Ga2AlB3N6 (P3m1)

The starting structure is that of GaN (P6_3mc), with 1/2 of the Ga replaced by B and 1/6 of the Ga replaced by Al in one ordered arrangement.

Quantum ESPRESSO relaxed the cell in PBE, with SPMS 1.0 norm-conserving PBE pseudopotentials, cutoffs of 80 Ry for the orbitals and 320 Ry for the density, and Gaussian smearing of 0.1 eV. That geometry also served for G0W0@PBEsol (VASP). A copy was also relaxed with the machine-learned potential PET-OMat-S.

Computing times, on virtual CPUs of a shared server
Method | k-points | One run
PBE (Quantum ESPRESSO) | 12×12×2 | 98 s on 8 CPUs
revTPSS (VASP) | 12×12×2 | not given
HSE06@PBE (GPAW) | 7×7×1 | not given
G0W0@PBEsol (VASP) | 6×6×1 | not given
PET-OMat-S | n/a | under 1 s on 1 CPU
One run is the wall time to compute the 12-atom cell from scratch, at fixed geometry with those k-points, plus any analysis of its bands, orbitals and charges, which differs between methods.

The G0W0@PBEsol gap is rough, as its k-mesh is coarse.

Property | Method and value
Band gap (eV) | PBE gives 2.74, G0W0@PBEsol gives 4.10
Formation energy (eV/atom) | PBE gives −0.585, PET-OMat-S gives −0.641
Volume per atom (Å³) | PBE gives 8.64, PET-OMat-S gives 8.63
Bulk modulus (GPa) | PET-OMat-S gives 235

In PBE the gap is direct; the valence edge is mainly N p; the conduction edge is mainly N s and Ga s.

At 0 K, PET-OMat-S finds no imaginary vibration in a supercell of 48 atoms.

The crystal is trigonal (P3m1). Its primitive cell in POSCAR format:
Ga2AlB3N6
1.0
2.8859 0 0
-1.4429 2.4992 0
0 0 14.3687
B N Al Ga
3 6 1 2
Direct
0.6667 0.3333 0.6949
0 0 0.8403
0.6667 0.3333 0.9858
0 0 0.2708
0.6667 0.3333 0.0911
0 0 0.6588
0.6667 0.3333 0.4635
0 0 0.9476
0.6667 0.3333 0.8027
0 0 0.1418
0.6667 0.3333 0.3303
0 0 0.5224